Computed properties of FeCoPd2 (F-43m)

FeCoPd2 was modelled from FeCoNi2 (F-43m; itself made from Ni3Fe by substitution) by replacing Ni by Pd.

Method
PBE: plane-wave DFT, gave the structure
PET-OMat-S: machine-learned potential, relaxed for itself
r2SCAN: meta-GGA DFT, relaxed for itself

Computing times, on virtual CPUs of a shared Intel Xeon (Granite Rapids) server
Method | k-points | One run
PBE | 12×12×12 | 2.1 min on 1 CPU
r2SCAN | 12×12×12 | 2.3 min on 1 CPU
PET-OMat-S | n/a | under 1 s on 1 CPU
One run is the wall time to compute the 4-atom cell from scratch, at fixed geometry with those k-points, plus any analysis of its bands, orbitals and charges, which differs between methods.

A machine-learned potential finds that this structure, once disturbed, distorts and gains at least 90 meV per atom. The density of states is a broadened average over interpolated bands, and can be 20% or more from the value at the Fermi level itself. The Fermi velocity is from interpolated bands, which at times puts it 10 to 20% too low. Bulk FeCoPd2 was computed with parallel spins. At its relaxed geometry under PBE, the lower of two antiparallel starts ends about 155 meV per magnetic atom higher, and no other order was tried.

Properties
Property | PBE | PET-OMat-S | r2SCAN
Formation energy (eV/atom) | 0.099 | 0.083 | 0.016
Spin moment per atom (μB) | 1.35 | n/a | 1.42
Volume per atom (Å³) | 13.83 | 13.83 | 13.64
Density of states at E_F (states/eV per atom) | 1.04 | n/a | 0.94
Mean Fermi velocity (10⁵ m/s) | 2.6 | n/a | 3.0

It has no band gap in PBE, and the states at the Fermi level are mainly Co d and Pd d.

Stability
At 0 K, PET-OMat-S finds it unstable against strain. In PBE it is unstable against its elements.

Structure
The crystal is cubic (F-43m). Its primitive cell in fractional coordinates:
a, b, c = 4.277, 4.277, 4.277 Å; α, β, γ = 60°, 60°, 60°
Fe 0 0 0
Co 0.75 0.75 0.75
Pd 0.25 0.25 0.25
Pd 0.5 0.5 0.5